Relaxed structures: PuAl3

Biaxial strain was applied to PuAl3 in the (001) plane. Positive strain is tensile. The atoms and the rest of the lattice relaxed, so that the only stress is the imposed one.

PuAl3 (Pm-3m), spin-polarized, relaxed in r2SCAN (VASP):
{"group": "Pm-3m", "cell": {"a": 4.231}, "sites": [["Al", "3c", 0, 0.5, 0.5], ["Pu", "1a", 0, 0, 0]]}

PuAl3 (Pm-3m), spin-polarized, relaxed in mBEEF (VASP):
{"group": "Pm-3m", "cell": {"a": 4.188}, "sites": [["Al", "3c", 0, 0.5, 0.5], ["Pu", "1a", 0, 0, 0]]}

PuAl3 (Pm-3m), +1.5% biaxial strain in the (001) plane, spin-polarized, relaxed in r2SCAN (VASP):
{"group": "P4/mmm", "cell": {"a": 4.295, "c": 4.172}, "sites": [["Al", "1c", 0.5, 0.5, 0], ["Al", "2e", 0, 0.5, 0.5], ["Pu", "1a", 0, 0, 0]]}

PuAl3 (Pm-3m), +3% biaxial strain in the (001) plane, spin-polarized, relaxed in LDA (our DFT code):
{"group": "P4/mmm", "cell": {"a": 4.294, "c": 4.093}, "sites": [["Al", "1c", 0.5, 0.5, 0], ["Al", "2e", 0, 0.5, 0.5], ["Pu", "1a", 0, 0, 0]]}

PuAl3 (Pm-3m), +3% biaxial strain in the (001) plane, spin-polarized, relaxed in r2SCAN (VASP):
{"group": "P4/mmm", "cell": {"a": 4.359, "c": 4.135}, "sites": [["Al", "1c", 0.5, 0.5, 0], ["Al", "2e", 0, 0.5, 0.5], ["Pu", "1a", 0, 0, 0]]}

PuAl3 (Pm-3m), +3% biaxial strain in the (001) plane, spin-polarized, relaxed in mBEEF (VASP):
{"group": "P4/mmm", "cell": {"a": 4.314, "c": 4.117}, "sites": [["Al", "1c", 0.5, 0.5, 0], ["Al", "2e", 0, 0.5, 0.5], ["Pu", "1a", 0, 0, 0]]}

PuAl3 (Pm-3m), +4.5% biaxial strain in the (001) plane, spin-polarized, relaxed in LDA (our DFT code):
{"group": "P4/mmm", "cell": {"a": 4.357, "c": 4.049}, "sites": [["Al", "1c", 0.5, 0.5, 0], ["Al", "2e", 0, 0.5, 0.5], ["Pu", "1a", 0, 0, 0]]}

PuAl3 (Pm-3m), +4.5% biaxial strain in the (001) plane, spin-polarized, relaxed in mBEEF (VASP):
{"group": "P4/mmm", "cell": {"a": 4.377, "c": 4.076}, "sites": [["Al", "1c", 0.5, 0.5, 0], ["Al", "2e", 0, 0.5, 0.5], ["Pu", "1a", 0, 0, 0]]}

PuAl3 (Pm-3m), +4.5% biaxial strain in the (001) plane, other dimensions held, spin-polarized, relaxed in LDA (our DFT code):
{"group": "P4/mmm", "cell": {"a": 4.357, "c": 4.169}, "sites": [["Al", "1c", 0.5, 0.5, 0], ["Al", "2e", 0, 0.5, 0.5], ["Pu", "1a", 0, 0, 0]]}

PuAl3 (Pm-3m), +4.5% biaxial strain in the (001) plane, other dimensions held, spin-polarized, relaxed in r2SCAN (VASP):
{"group": "P4/mmm", "cell": {"a": 4.422, "c": 4.232}, "sites": [["Al", "1c", 0.5, 0.5, 0], ["Al", "2e", 0, 0.5, 0.5], ["Pu", "1a", 0, 0, 0]]}

PuAl3 (Pm-3m), +4.5% biaxial strain in the (001) plane, other dimensions held, spin-polarized, relaxed in mBEEF (VASP):
{"group": "P4/mmm", "cell": {"a": 4.377, "c": 4.188}, "sites": [["Al", "1c", 0.5, 0.5, 0], ["Al", "2e", 0, 0.5, 0.5], ["Pu", "1a", 0, 0, 0]]}
